Relaxed structures: Sr2HgO2Br2

In Sr2HgO2Br2, every Hg atom was replaced by Zn or Cd. Each began in the structure of Sr2HgO2Br2, and the atoms and the lattice relaxed within its symmetry.

Sr2HgO2Br2 (C2/m), relaxed in LDA (VASP):
{"group": "C2/m", "cell": {"a": 11.79, "b": 3.958, "c": 7.865, "beta": 122.75}, "sites": [["Br", "4i", 0.08, 0.5, 0.3715], ["Hg", "2a", 0, 0, 0], ["O", "4i", 0.1897, 0, 0.0693], ["Sr", "4i", 0.1896, 0, 0.7606]]}

Sr2HgO2Br2 (C2/m), relaxed in r2SCAN-L (VASP):
{"group": "C2/m", "cell": {"a": 12.054, "b": 4.044, "c": 8.106, "beta": 122.92}, "sites": [["Br", "4i", 0.0807, 0.5, 0.3748], ["Hg", "2a", 0, 0, 0], ["O", "4i", 0.1888, 0, 0.0678], ["Sr", "4i", 0.1908, 0, 0.7634]]}

Sr2HgO2Br2 (C2/m), relaxed in r2SCAN+D3(BJ) (our DFT code):
{"group": "C2/m", "cell": {"a": 11.912, "b": 4.021, "c": 8.059, "beta": 122.88}, "sites": [["Br", "4i", 0.0809, 0.5, 0.3738], ["Hg", "2a", 0, 0, 0], ["O", "4i", 0.1878, 0, 0.0675], ["Sr", "4i", 0.1907, 0, 0.7634]]}

Sr2HgO2Br2 (C2/m), relaxed in WC (SIESTA):
{"group": "C2/m", "cell": {"a": 11.945, "b": 4.014, "c": 7.905, "beta": 122.59}, "sites": [["Br", "4i", 0.0777, 0.5, 0.3662], ["Hg", "2a", 0, 0, 0], ["O", "4i", 0.1894, 0, 0.0693], ["Sr", "4i", 0.193, 0, 0.7631]]}

Sr2ZnO2Br2 (C2/m), relaxed in PBEsol (our DFT code):
{"group": "C2/m", "cell": {"a": 11.41, "b": 3.974, "c": 7.756, "beta": 122.05}, "sites": [["Br", "4i", 0.0734, 0.5, 0.3545], ["O", "4i", 0.1755, 0, 0.064], ["Sr", "4i", 0.1964, 0, 0.7666], ["Zn", "2a", 0, 0, 0]]}

Sr2ZnO2Br2 (C2/m), relaxed in r2SCAN-L (VASP):
{"group": "C2/m", "cell": {"a": 11.51, "b": 4.011, "c": 7.869, "beta": 122.08}, "sites": [["Br", "4i", 0.0744, 0.5, 0.3568], ["O", "4i", 0.1751, 0, 0.0634], ["Sr", "4i", 0.1961, 0, 0.7666], ["Zn", "2a", 0, 0, 0]]}

Sr2CdO2Br2 (C2/m), relaxed in PBEsol (our DFT code) (doubtful: two programs disagree under PBEsol):
{"group": "C2/m", "cell": {"a": 12.102, "b": 3.992, "c": 7.741, "beta": 122.45}, "sites": [["Br", "4i", 0.0735, 0.5, 0.3555], ["Cd", "2a", 0, 0, 0], ["O", "4i", 0.1866, 0, 0.0707], ["Sr", "4i", 0.1958, 0, 0.7666]]}

Sr2CdO2Br2 (C2/m), relaxed in LDA (VASP):
{"group": "C2/m", "cell": {"a": 12.011, "b": 3.944, "c": 7.617, "beta": 122.54}, "sites": [["Br", "4i", 0.0735, 0.5, 0.3544], ["Cd", "2a", 0, 0, 0], ["O", "4i", 0.1879, 0, 0.0723], ["Sr", "4i", 0.1936, 0, 0.7628]]}

Sr2CdO2Br2 (C2/m), relaxed in r2SCAN-L (VASP):
{"group": "C2/m", "cell": {"a": 12.283, "b": 4.029, "c": 7.823, "beta": 122.55}, "sites": [["Br", "4i", 0.0745, 0.5, 0.3569], ["Cd", "2a", 0, 0, 0], ["O", "4i", 0.1866, 0, 0.0705], ["Sr", "4i", 0.1959, 0, 0.7664]]}

Sr2CdO2Br2 (C2/m), relaxed in r2SCAN+D3(BJ) (our DFT code):
{"group": "C2/m", "cell": {"a": 12.174, "b": 4.004, "c": 7.776, "beta": 122.64}, "sites": [["Br", "4i", 0.0744, 0.5, 0.3555], ["Cd", "2a", 0, 0, 0], ["O", "4i", 0.1863, 0, 0.0708], ["Sr", "4i", 0.1951, 0, 0.766]]}

Sr2CdO2Br2 (C2/m), relaxed in WC (SIESTA):
{"group": "C2/m", "cell": {"a": 12.152, "b": 4.002, "c": 7.742, "beta": 122.44}, "sites": [["Br", "4i", 0.0729, 0.5, 0.3544], ["Cd", "2a", 0, 0, 0], ["O", "4i", 0.1873, 0, 0.0709], ["Sr", "4i", 0.1956, 0, 0.7657]]}
